Relaxed structures: GaSb

In a sheet of GaSb, every Sb atom was replaced by P or As. Each began in the structure of GaSb, and the atoms and the in-plane lattice relaxed within its symmetry.

A sheet of GaSb, unstable to distortion according to a learned potential, relaxed in LDA (VASP):
2
Lattice="4.3495 0 0 -2.1748 3.7668 0 0 0 13" pbc="T T F"
Ga 0 0 6.5
Sb 0 2.511 6.5

A sheet of GaP, unstable to distortion according to a learned potential, relaxed in LDA (VASP):
2
Lattice="3.849 0 0 -1.9245 3.3333 0 0 0 13" pbc="T T F"
Ga 0 0 6.5
P 0 2.222 6.5

A sheet of GaP, unstable to distortion according to a learned potential, relaxed in r2SCAN (GPAW):
2
Lattice="3.9098 0 0 -1.9549 3.386 0 0 0 13" pbc="T T F"
Ga 0 0 6.5
P 0 2.257 6.5

A sheet of GaAs, unstable to distortion according to a learned potential, relaxed in LDA (VASP):
2
Lattice="4.0023 0 0 -2.0012 3.4661 0 0 0 13" pbc="T T F"
Ga 0 0 6.5
As 0 2.311 6.5

A sheet of GaAs, unstable to distortion according to a learned potential, relaxed in r2SCAN (GPAW):
2
Lattice="4.0471 0 0 -2.0235 3.5049 0 0 0 13" pbc="T T F"
Ga 0 0 6.5
As 0 2.337 6.5
